Relaxed structures: BaSrZrNbO6

Biaxial strain was applied to BaSrZrNbO6 in the (110) plane. Positive strain is tensile. The atoms and the rest of the lattice relaxed, so that the only stress is the imposed one.

BaSrZrNbO6 (F-43m), -0.8% biaxial strain in the (110) plane, relaxed in PBEsol (GPAW):
{"group": "Imm2", "cell": {"a": 5.748, "b": 5.832, "c": 8.129}, "sites": [["Ba", "2b", 0, 0.5, 0.7498], ["Nb", "2a", 0, 0, 0.9999], ["O", "2a", 0, 0, 0.2453], ["O", "2a", 0, 0, 0.7544], ["O", "8e", 0.2457, 0.245, 0.9997], ["Sr", "2b", 0, 0.5, 0.2515], ["Zr", "2a", 0, 0, 0.5]]}

BaSrZrNbO6 (F-43m), +0.8% biaxial strain in the (110) plane, relaxed in PBEsol (GPAW):
{"group": "Imm2", "cell": {"a": 5.757, "b": 5.841, "c": 8.26}, "sites": [["Ba", "2b", 0, 0.5, 0.2502], ["Nb", "2a", 0, 0, 0.0001], ["O", "2a", 0, 0, 0.2454], ["O", "2a", 0, 0, 0.7549], ["O", "8e", 0.2457, 0.2449, 0.0004], ["Sr", "2b", 0, 0.5, 0.7479], ["Zr", "2a", 0, 0, 0.5]]}

BaSrZrNbO6 (F-43m), +1.6% biaxial strain in the (110) plane, relaxed in PBEsol (GPAW):
{"group": "Imm2", "cell": {"a": 5.722, "b": 5.887, "c": 8.326}, "sites": [["Ba", "2b", 0, 0.5, 0.7497], ["Nb", "2a", 0, 0, 0.9998], ["O", "2a", 0, 0, 0.2447], ["O", "2a", 0, 0, 0.7545], ["O", "8e", 0.2463, 0.2443, 0.9991], ["Sr", "2b", 0, 0.5, 0.255], ["Zr", "2a", 0, 0, 0.5]]}

BaSrZrNbO6 (F-43m), +1.6% biaxial strain in the (110) plane, other dimensions held, relaxed in PBEsol (GPAW):
{"group": "Imm2", "cell": {"a": 5.794, "b": 5.887, "c": 8.326}, "sites": [["Ba", "2b", 0, 0.5, 0.7498], ["Nb", "2a", 0, 0, 0.9999], ["O", "2a", 0, 0, 0.2449], ["O", "2a", 0, 0, 0.7546], ["O", "8e", 0.2458, 0.2446, 0.9994], ["Sr", "2b", 0, 0.5, 0.2531], ["Zr", "2a", 0, 0, 0.5]]}
